Computed properties of KNaH2Se2 (Pm)

This crystal was built from KNaH2S2 (Pm; itself made from NaHS by substitution) by replacing S by Se.

How was it computed?
VASP relaxed the cell in PBE, with PBE PAW potentials (H, Na_pv, K_sv, Se), a 520 eV cutoff, Gaussian smearing of 0.02 eV. That geometry also served for the hybrid HSE06@PBE (GPAW). A copy was also relaxed with the machine-learned potential MACE-MPA-0+D3(BJ).

Computing times, on virtual CPUs of a shared server
Method | k-points | One run
PBE (VASP) | 7×6×5 | not given
HSE06@PBE (GPAW) | 4×3×3 | 56 s on 2 CPUs
MACE-MPA-0+D3(BJ) | n/a | under 1 s on 1 CPU
One run is the wall time to compute the 6-atom cell from scratch, at fixed geometry with those k-points, plus any analysis of its bands, orbitals and charges, which differs between methods.

Where are the atoms?
data_KNaH2Se2
_symmetry_space_group_name_H-M 'Pm'
_symmetry_Int_Tables_number 6
_cell_length_a 4.344
_cell_length_b 5.164
_cell_length_c 6.585
_cell_angle_alpha 90
_cell_angle_beta 100.15
_cell_angle_gamma 90
loop_
_atom_site_label
_atom_site_fract_x
_atom_site_fract_y
_atom_site_fract_z
H1 0.5588 0 0.385
H2 0.4851 0.5 0.6256
Na1 0.1687 0 0.7381
Se1 0.2399 0 0.2576
Se2 0.8029 0.5 0.7543
K1 0.7445 0.5 0.2394

What does the calculation predict?
Method | Band gap (eV) | Formation energy (eV/atom) | Volume per atom (Å³) | Harmonic-mean electron mass (m_e)
PBE | 2.28 | −0.615 | 24.23 | 0.315
HSE06@PBE | 3.17 | n/a | n/a | n/a
MACE-MPA-0+D3(BJ) | n/a | −0.704 | 21.98 | n/a

In PBE the gap is direct; the valence edge is mainly Se p; the conduction edge is mainly Se s and Na s.

What is known of its stability?
At 0 K, MACE-MPA-0+D3(BJ) finds almost no stiffness against one strain.